Relaxed structures: Pt3NiS8

In Pt3NiS8, a fraction x of the Pt atoms was replaced by Pd. Every composition used one cell of 12 atoms with 3 of these sites, and the atoms and the lattice relaxed.

PdPt2NiS8 (C2/m), relaxed in rev-vdW-DF2 (VASP):
{"group": "C2/m", "cell": {"a": 11.538, "b": 6.999, "c": 6.773, "beta": 123.13}, "sites": [["Ni", "2a", 0, 0, 0], ["Pd", "2b", 0, 0.5, 0], ["Pt", "4f", 0.25, 0.25, 0.5], ["S", "4i", 0.2364, 0, 0.2476], ["S", "4i", 0.2461, 0.5, 0.2573], ["S", "8j", 0.0041, 0.2393, 0.2332]]}

PdPt2NiS8 (C2/m), relaxed in r2SCAN+D3(BJ) (VASP):
{"group": "C2/m", "cell": {"a": 11.609, "b": 6.951, "c": 6.78, "beta": 123.72}, "sites": [["Ni", "2a", 0, 0, 0], ["Pd", "2b", 0, 0.5, 0], ["Pt", "4f", 0.25, 0.25, 0.5], ["S", "4i", 0.2354, 0, 0.2478], ["S", "4i", 0.245, 0.5, 0.2577], ["S", "8j", 0.0052, 0.2393, 0.2332]]}

Pd2PtNiS8 (C2/m), relaxed in rev-vdW-DF2 (VASP):
{"group": "C2/m", "cell": {"a": 11.557, "b": 6.959, "c": 6.724, "beta": 122.76}, "sites": [["Ni", "2a", 0, 0, 0], ["Pd", "4f", 0.25, 0.25, 0.5], ["Pt", "2b", 0, 0.5, 0], ["S", "4i", 0.2337, 0, 0.2414], ["S", "4i", 0.2446, 0.5, 0.2527], ["S", "8j", 0.0051, 0.2399, 0.2364]]}

Pd2PtNiS8 (C2/m), relaxed in r2SCAN+D3(BJ) (VASP):
{"group": "C2/m", "cell": {"a": 11.635, "b": 6.914, "c": 6.753, "beta": 123.52}, "sites": [["Ni", "2a", 0, 0, 0], ["Pd", "4f", 0.25, 0.25, 0.5], ["Pt", "2b", 0, 0.5, 0], ["S", "4i", 0.2331, 0, 0.2426], ["S", "4i", 0.2437, 0.5, 0.254], ["S", "8j", 0.0057, 0.2399, 0.235]]}

Pd3NiS8 (R-3m), relaxed in rev-vdW-DF2 (VASP):
{"group": "R-3m", "cell": {"a": 6.956, "c": 16.153}, "sites": [["Ni", "3a", 0, 0, 0], ["Pd", "9e", 0, 0.5, 0], ["S", "6c", 0, 0, 0.254], ["S", "18h", 0.0147, 0.5074, 0.7425]]}

Pd3NiS8 (R-3m), relaxed in r2SCAN+D3(BJ) (VASP):
{"group": "R-3m", "cell": {"a": 6.908, "c": 16.353}, "sites": [["Ni", "3a", 0, 0, 0], ["Pd", "9e", 0, 0.5, 0], ["S", "6c", 0, 0, 0.2552], ["S", "18h", 0.0148, 0.5074, 0.7414]]}
